Relaxed structures: W2MoS3Se3

In a sheet of W2MoS3Se3, one S atom in 9 (site 2 of 3) was replaced by P, Cl or Br. All runs used one cell of 27 atoms, in which the atoms and the in-plane lattice relaxed.

A sheet of W2MoS3Se3, relaxed in PBEsol (GPAW):
27
Lattice="-4.8128 8.3181 0 -4.8128 -8.3181 0 0 0 16.4286" pbc="T T F"
Se -6.417 -3.7 6.498
Se -3.209 -3.7 6.498
Se -4.813 4.618 6.498
S -4.813 -6.503 6.644
S -6.417 1.816 6.644
S -3.209 1.816 6.644
S -8.021 -0.914 6.686
S -4.813 -0.914 6.686
S -1.604 -0.914 6.686
W -4.813 -4.674 8.182
W -6.417 -1.835 8.211
W -3.209 -1.835 8.211
Mo -8.021 0.938 8.206
Mo -4.813 0.938 8.206
Mo -1.604 0.938 8.206
W -6.417 3.644 8.182
W -3.209 3.644 8.182
W -4.813 6.483 8.211
S -4.813 -6.476 9.743
S -6.417 1.842 9.743
S -3.209 1.842 9.743
Se -6.417 -3.732 9.878
Se -3.209 -3.732 9.878
Se -8.021 -0.903 9.919
Se -4.813 -0.903 9.919
Se -1.604 -0.903 9.919
Se -4.813 4.586 9.878

P substituting for S (site 2 of 3) in a sheet of W2MoS3Se3, 1 in 9, spin-polarized, relaxed in PBEsol (GPAW):
27
Lattice="-4.8205 8.3336 0 -4.8205 -8.3336 0 0 0 16.4286" pbc="T T F"
Se -6.43 -3.705 6.499
Se -3.212 -3.705 6.499
Se -4.821 4.626 6.496
P -4.821 -6.517 6.629
S -6.426 1.822 6.643
S -3.215 1.822 6.643
S -8.035 -0.92 6.686
S -4.821 -0.914 6.693
S -1.606 -0.92 6.686
W -4.821 -4.683 8.183
W -6.43 -1.837 8.215
W -3.211 -1.837 8.215
Mo -8.031 0.937 8.205
Mo -4.821 0.946 8.21
Mo -1.61 0.937 8.205
W -6.427 3.65 8.181
W -3.214 3.65 8.181
W -4.821 6.494 8.208
S -4.821 -6.49 9.739
S -6.425 1.853 9.745
S -3.216 1.853 9.745
Se -6.434 -3.739 9.88
Se -3.207 -3.739 9.88
Se -8.039 -0.912 9.922
Se -4.821 -0.904 9.918
Se -1.602 -0.912 9.922
Se -4.821 4.595 9.873

Cl substituting for S (site 2 of 3) in a sheet of W2MoS3Se3, 1 in 9, spin-polarized, relaxed in PBEsol (GPAW):
27
Lattice="-4.8254 8.3107 0 -4.8254 -8.3107 0 0 0 16.4286" pbc="T T F"
Cl -4.825 -6.48 6.516
Se -6.444 -3.692 6.499
Se -3.207 -3.692 6.499
Se -4.825 4.62 6.519
S -6.41 1.824 6.626
S -3.241 1.824 6.626
S -8.027 -0.909 6.704
S -4.825 -0.92 6.697
S -1.624 -0.909 6.704
W -4.825 -4.658 8.173
W -6.433 -1.841 8.217
W -3.218 -1.841 8.217
Mo -7.967 0.945 8.22
Mo -4.825 0.946 8.205
Mo -1.683 0.945 8.22
W -6.44 3.627 8.19
W -3.211 3.627 8.19
W -4.825 6.499 8.22
S -4.825 -6.496 9.689
S -6.416 1.832 9.77
S -3.235 1.832 9.77
Se -6.419 -3.74 9.882
Se -3.231 -3.74 9.882
Se -8.031 -0.904 9.933
Se -4.825 -0.91 9.924
Se -1.62 -0.904 9.933
Se -4.825 4.592 9.875

Br substituting for S (site 2 of 3) in a sheet of W2MoS3Se3, 1 in 9, spin-polarized, relaxed in PBEsol (GPAW):
27
Lattice="-4.8322 8.3297 0 -4.8322 -8.3297 0 0 0 16.4286" pbc="T T F"
Br -4.832 -6.504 6.326
Se -6.461 -3.685 6.509
Se -3.204 -3.685 6.509
Se -4.832 4.63 6.529
S -6.411 1.827 6.637
S -3.254 1.827 6.637
S -8.032 -0.923 6.715
S -4.832 -0.921 6.714
S -1.632 -0.923 6.715
W -4.832 -4.656 8.167
W -6.441 -1.844 8.234
W -3.223 -1.844 8.234
Mo -7.972 0.94 8.221
Mo -4.832 0.948 8.218
Mo -1.692 0.94 8.221
W -6.449 3.635 8.197
W -3.215 3.635 8.197
W -4.832 6.512 8.228
S -4.832 -6.507 9.663
S -6.429 1.838 9.775
S -3.236 1.838 9.775
Se -6.427 -3.753 9.887
Se -3.237 -3.753 9.887
Se -8.046 -0.905 9.942
Se -4.832 -0.909 9.94
Se -1.619 -0.905 9.942
Se -4.832 4.601 9.881

Br substituting for S (site 2 of 3) in a sheet of W2MoS3Se3, 1 in 9, spin-polarized, relaxed in r2SCAN (VASP):
27
Lattice="-4.8995 8.4441 0 -4.8995 -8.4441 0 0 0 16.4286" pbc="T T F"
Br -4.899 -6.592 6.319
Se -6.548 -3.734 6.529
Se -3.251 -3.734 6.529
Se -4.899 4.693 6.543
S -6.496 1.86 6.645
S -3.303 1.86 6.645
S -8.145 -0.941 6.737
S -4.899 -0.932 6.73
S -1.654 -0.941 6.737
W -4.899 -4.719 8.165
W -6.528 -1.868 8.237
W -3.271 -1.868 8.237
Mo -8.066 0.954 8.222
Mo -4.899 0.97 8.219
Mo -1.733 0.954 8.222
W -6.537 3.689 8.195
W -3.262 3.689 8.195
W -4.899 6.587 8.234
S -4.899 -6.6 9.636
S -6.514 1.872 9.767
S -3.285 1.872 9.767
Se -6.514 -3.806 9.867
Se -3.285 -3.806 9.867
Se -8.161 -0.93 9.931
Se -4.899 -0.923 9.928
Se -1.638 -0.93 9.931
Se -4.899 4.657 9.867
